Relaxed structures: PbO

In PbO, every Pb atom was replaced by Ca or Cd. Each began in the structure of PbO, and the atoms and the lattice relaxed within its symmetry.

PbO (Pbcm), relaxed in rev-vdW-DF2 (VASP):
{"group": "Pbcm", "cell": {"a": 5.93, "b": 5.487, "c": 4.761}, "sites": [["O", "4d", 0.1405, 0.5854, 0.75], ["Pb", "4d", 0.2312, 0.5085, 0.25]]}

CaO (Fm-3m), relaxed in r2SCAN+rVV10 (our DFT code):
{"group": "Fm-3m", "cell": {"a": 4.78}, "sites": [["Ca", "4b", 0, 0, 0.5], ["O", "4a", 0, 0, 0]]}

CaO (Fm-3m), relaxed in rev-vdW-DF2 (VASP):
{"group": "Fm-3m", "cell": {"a": 4.79}, "sites": [["Ca", "4b", 0, 0, 0.5], ["O", "4a", 0, 0, 0]]}

CdO (Fm-3m), relaxed in r2SCAN+rVV10 (our DFT code):
{"group": "Fm-3m", "cell": {"a": 4.687}, "sites": [["Cd", "4b", 0, 0, 0.5], ["O", "4a", 0, 0, 0]]}
